YZn4Ag (F-43m)

This crystal was built from YPd4Ag (F-43m) by replacing Pd by Zn.

Method
Our DFT code relaxed the cell in r2SCAN, with our DFT code's soft PAW datasets, plane waves to 500 eV, Gaussian smearing of 0.1 eV. A copy was also relaxed with PBEsol (our DFT code).

Computing times, on virtual CPUs of a shared AMD EPYC server
Method | k-points | One run
r2SCAN (our DFT code) | 9×9×9 | 42 s on 1 CPU
PBEsol (our DFT code) | 9×9×9 | 23 s on 1 CPU
MS2 (VASP) | 9×9×9 | not given
HSE06 (our DFT code) | 7×7×7 | 69 s on 4 CPUs
One run is the wall time to compute the 6-atom cell from scratch, at fixed geometry with those k-points, plus any analysis of its bands, orbitals and charges, which differs between methods.

A machine-learned potential finds that this structure, once disturbed, distorts and gains at least 12 meV per atom. The plasma energy is the unscreened one, from the bands' slopes on the Fermi surface, which was sampled on a fine grid of its own, and not on the k-mesh. It is not the plasmon's energy, which is shifted by transitions between bands. Among metals that have been measured, Drude fits to optical data mostly come within 10% of such values for simple and noble metals. They are up to about 40% lower for transition metals and their compounds, and lower still for strongly correlated ones. The product ρλ of resistivity and mean free path follows from the Fermi surface alone, which was sampled on a fine grid of its own, and not on the k-mesh. It assumes one mean free path λ for all electrons, and gives neither ρ nor λ by itself. The smaller it is, the less resistivity a thin film's or wire's surfaces add. As a guide to real films it is rough: among metals that have been measured, fits to resistivity against thickness match it for some, and are larger for most, at times tenfold.

Properties
Property | Method and value
Formation energy (eV/atom) | r2SCAN gives −0.208, PBEsol gives −0.209
Volume per atom (Å³) | r2SCAN gives 17.09, PBEsol gives 16.65
Drude plasma energy (mean over directions), in eV | r2SCAN gives 5.43, PBEsol gives 5.27
Resistivity times mean free path, ρλ (mean over directions), in 10⁻¹⁶ Ω m² | r2SCAN gives 11.3, PBEsol gives 11.0

It has no band gap in r2SCAN, and the states at the Fermi level are mainly Y d and Zn p. It has none in HSE06 either. Local-orbital LDA in the program SIESTA disagrees on the volume per atom, giving 15.42 Å³.

Stability
At 0 K, PBEsol finds it unstable against strain.

Structure
{"space_group": "F-43m (No. 216)", "abc_angstrom": [7.429, 7.429, 7.429], "angles": [90, 90, 90], "sites": [["Y", "4a", 0, 0, 0], ["Zn", "16e", 0.1252, 0.1252, 0.6252], ["Ag", "4c", 0.25, 0.25, 0.25]]}